Relaxed structures: NbWTi2O8

One point defect at a time was put into NbWTi2O8: O vacancy (site 1 of 4); Ti vacancy (site 2 of 2); Nb-on-Ti antisite (site 2 of 2). The perfect cell has 24 atoms. Its lattice was held, and the atoms relaxed.

NbWTi2O8 (Cmm2), relaxed in r2SCAN+rVV10:
{"group": "Cmm2", "cell": {"a": 6.652, "b": 6.722, "c": 5.874}, "sites": [["Nb", "2b", 0, 0.5, 0.5025], ["O", "4d", 0.2058, 0.5, 0.7494], ["O", "4d", 0.2108, 0.5, 0.2509], ["O", "4e", 0, 0.2021, 0.4899], ["O", "4e", 0, 0.216, 0.0108], ["Ti", "2a", 0, 0, 0.7765], ["Ti", "2b", 0, 0.5, 0.9864], ["W", "2a", 0, 0, 0.2323]]}

A neutral O vacancy (site 1 of 4) in NbWTi2O8 (Cmm2), 24-atom cell, relaxed in r2SCAN:
23
Lattice="0 -6.6668 0 -6.7371 0 0 3.3686 3.3334 -5.8835" pbc="T T T"
O -1.969 3.087 -5.861
O 1.969 3.087 -5.861
Ti -3.369 0.136 -5.759
Ti 0 0.061 -4.588
Ti -3.369 -3.168 -4.518
O 0 -1.973 -4.476
O -3.369 -1.309 -4.452
O 0 1.963 -4.335
Nb 0 -3.232 -3.028
Nb -3.369 0.095 -2.951
O -4.713 -3.402 -2.928
O -2.024 -3.402 -2.928
O -1.374 0.037 -2.844
O 1.374 0.037 -2.844
O -3.369 -1.431 -1.627
O 0 -4.733 -1.454
O 0 -1.973 -1.507
O -3.369 -5.263 -1.38
W 0 0.099 -1.351
W -3.369 -3.314 -1.333
O -4.845 -3.314 -0.061
O -1.892 -3.314 -0.061
Ti -3.369 -0.131 -0.024

A neutral O vacancy (site 1 of 4) in NbWTi2O8 (Cmm2), 24-atom cell, relaxed in PBEsol:
23
Lattice="0 -6.6638 0 -6.7179 0 0 3.3589 3.3319 -5.8544" pbc="T T T"
Ti -3.359 0.08 -5.792
O -2.01 3.189 -5.838
O 2.01 3.189 -5.838
Ti -3.359 -3.159 -4.41
O 0 -1.981 -4.417
O -3.359 -1.318 -4.428
Ti 0 0.009 -4.447
O 0 1.941 -4.38
Nb 0 -3.341 -2.986
O -4.677 -3.437 -2.93
O -2.041 -3.437 -2.93
Nb -3.359 0.097 -2.932
O -1.359 0.04 -2.829
O 1.359 0.04 -2.829
O -3.359 -1.404 -1.625
O 0 -1.974 -1.525
O -3.359 -5.257 -1.401
O 0 -4.7 -1.399
W -3.359 -3.302 -1.352
W 0 0.029 -1.429
O -4.779 -3.291 -0.058
O -1.938 -3.291 -0.058
Ti -3.359 -0.067 -0.013

A neutral O vacancy (site 1 of 4) in NbWTi2O8 (Cmm2), 24-atom cell, relaxed in r2SCAN+rVV10:
23
Lattice="0 -6.6518 0 -6.7215 0 0 3.3608 3.3259 -5.8739" pbc="T T T"
O -1.963 3.074 -5.849
O 1.963 3.074 -5.849
Ti -3.361 0.142 -5.747
Ti 0 0.059 -4.574
Ti -3.361 -3.169 -4.508
O 0 -1.97 -4.474
O -3.361 -1.306 -4.444
O 0 1.958 -4.33
Nb 0 -3.225 -3.02
Nb -3.361 0.105 -2.954
O -4.702 -3.399 -2.923
O -2.019 -3.399 -2.923
O -1.367 0.037 -2.841
O 1.367 0.037 -2.841
O -3.361 -1.423 -1.628
O 0 -1.966 -1.507
O -3.361 -5.252 -1.371
O 0 -4.716 -1.448
W -3.361 -3.304 -1.333
W 0 0.1 -1.347
O -4.834 -3.306 -0.061
O -1.887 -3.306 -0.061
Ti -3.361 -0.133 -0.03

A neutral Ti vacancy (site 2 of 2) in NbWTi2O8 (Cmm2), 24-atom cell, relaxed in r2SCAN:
23
Lattice="0 -6.6668 0 -6.7371 0 0 3.3686 3.3334 -5.8835" pbc="T T T"
Ti -3.369 0 -5.818
O 0 -2.015 -4.43
O -3.369 -1.247 -4.444
Ti 0 0 -4.429
O -3.369 1.247 -4.444
O 0 2.015 -4.43
Nb 0 -3.333 -2.979
Nb -3.369 0 -3.047
O -1.294 0 -2.92
O 1.294 0 -2.92
O -4.768 -3.333 -2.734
O -1.969 -3.333 -2.734
W -3.369 -3.333 -1.571
O -3.369 -5.313 -1.46
O 0 -4.699 -1.459
O 0 -1.968 -1.459
O -3.369 -1.354 -1.46
W 0 0 -1.274
O -5.329 0 -0.175
O -1.408 0 -0.175
O -4.66 -3.333 -0.004
O -2.077 -3.333 -0.004
Ti -3.369 0 -0.009

A neutral Ti vacancy (site 2 of 2) in NbWTi2O8 (Cmm2), 24-atom cell, relaxed in PBEsol:
23
Lattice="0 -6.6638 0 -6.7179 0 0 3.3589 3.3319 -5.8544" pbc="T T T"
Ti 0 -3.332 -5.851
Ti -3.359 0 -5.787
O 0 -2.002 -4.409
O -3.359 -1.248 -4.424
Ti 0 0 -4.407
O -3.359 1.248 -4.424
O 0 2.002 -4.409
Nb 0 -3.332 -2.967
Nb -3.359 0 -3.023
O -1.294 0 -2.906
O 1.294 0 -2.906
O -4.756 -3.332 -2.727
O -1.962 -3.332 -2.727
W -3.359 -3.332 -1.557
O -3.359 -5.307 -1.453
O 0 -4.699 -1.456
O 0 -1.964 -1.456
O -3.359 -1.357 -1.453
W 0 0 -1.276
O -5.307 0 -0.171
O -1.411 0 -0.171
O -4.652 -3.332 -0.004
O -2.065 -3.332 -0.004

A neutral Ti vacancy (site 2 of 2) in NbWTi2O8 (Cmm2), 24-atom cell, relaxed in r2SCAN+rVV10:
23
Lattice="0 -6.6518 0 -6.7215 0 0 3.3608 3.3259 -5.8739" pbc="T T T"
Ti -3.361 0 -5.811
O 0 -2.003 -4.425
O -3.361 -1.25 -4.437
Ti 0 0 -4.422
O -3.361 1.25 -4.437
O 0 2.003 -4.425
Nb 0 -3.326 -2.978
Nb -3.361 0 -3.042
O -1.292 0 -2.911
O 1.292 0 -2.911
O -4.755 -3.326 -2.741
O -1.967 -3.326 -2.741
W -3.361 -3.326 -1.572
O -3.361 -5.3 -1.456
O 0 -4.689 -1.457
O 0 -1.963 -1.457
O -3.361 -1.352 -1.456
W 0 0 -1.266
O -5.317 0 -0.163
O -1.404 0 -0.163
O -4.653 -3.326 -0.008
O -2.068 -3.326 -0.008
Ti -3.361 0 -0.006

A neutral Nb-on-Ti antisite (site 2 of 2) in NbWTi2O8 (Cmm2), 24-atom cell, relaxed in r2SCAN:
24
Lattice="0 -6.6668 0 -6.7371 0 0 3.3686 3.3334 -5.8835" pbc="T T T"
Ti 0 -3.333 -5.795
Ti -3.369 0 -5.795
Nb -3.369 -3.333 -4.611
Ti 0 0 -4.555
O 0 -1.981 -4.41
O -3.369 -1.38 -4.367
O -3.369 1.38 -4.367
O 0 1.981 -4.41
O -4.726 -3.333 -2.902
O -2.011 -3.333 -2.902
Nb 0 -3.333 -2.91
Nb -3.369 0 -2.924
O -1.353 0 -2.902
O 1.353 0 -2.902
O -3.369 -5.252 -1.477
O 0 -4.729 -1.492
O 0 -1.937 -1.492
O -3.369 -1.415 -1.477
W 0 0 -1.369
W -3.369 -3.333 -1.334
O -5.239 0 -0.114
O -1.498 0 -0.114
O -4.833 -3.333 -0.05
O -1.904 -3.333 -0.05

A neutral Nb-on-Ti antisite (site 2 of 2) in NbWTi2O8 (Cmm2), 24-atom cell, relaxed in PBEsol:
24
Lattice="0 -6.6638 0 -6.7179 0 0 3.3589 3.3319 -5.8544" pbc="T T T"
Ti -3.359 0 -5.828
Ti 0 -3.332 -5.744
Nb -3.359 -3.332 -4.565
Ti 0 0 -4.468
O 0 -1.961 -4.381
O -3.359 -1.353 -4.374
O -3.359 1.353 -4.374
O 0 1.961 -4.381
O -4.701 -3.332 -2.87
O -2.017 -3.332 -2.87
Nb 0 -3.332 -2.93
Nb -3.359 0 -2.888
O -1.33 0 -2.906
O 1.33 0 -2.906
O -3.359 -5.268 -1.491
O 0 -4.716 -1.456
O 0 -1.948 -1.456
O -3.359 -1.396 -1.491
W -3.359 -3.332 -1.352
W 0 0 -1.373
O -5.235 0 -0.107
O -1.483 0 -0.107
O -4.781 -3.332 -0.04
O -1.937 -3.332 -0.04

A neutral Nb-on-Ti antisite (site 2 of 2) in NbWTi2O8 (Cmm2), 24-atom cell, relaxed in r2SCAN+rVV10:
24
Lattice="0 -6.6518 0 -6.7215 0 0 3.3608 3.3259 -5.8739" pbc="T T T"
Ti 0 -3.326 -5.784
Ti -3.361 0 -5.788
Nb -3.361 -3.326 -4.603
Ti 0 0 -4.545
O 0 -1.974 -4.403
O -3.361 -1.376 -4.359
O -3.361 1.376 -4.359
O 0 1.974 -4.403
O -4.714 -3.326 -2.898
O -2.007 -3.326 -2.898
Nb 0 -3.326 -2.906
Nb -3.361 0 -2.918
O -1.348 0 -2.901
O 1.348 0 -2.901
O -3.361 -5.243 -1.471
O 0 -4.717 -1.487
O 0 -1.934 -1.487
O -3.361 -1.409 -1.471
W 0 0 -1.368
W -3.361 -3.326 -1.333
O -4.822 -3.326 -0.05
O -1.899 -3.326 -0.05
O -5.225 0 -0.115
O -1.496 0 -0.115
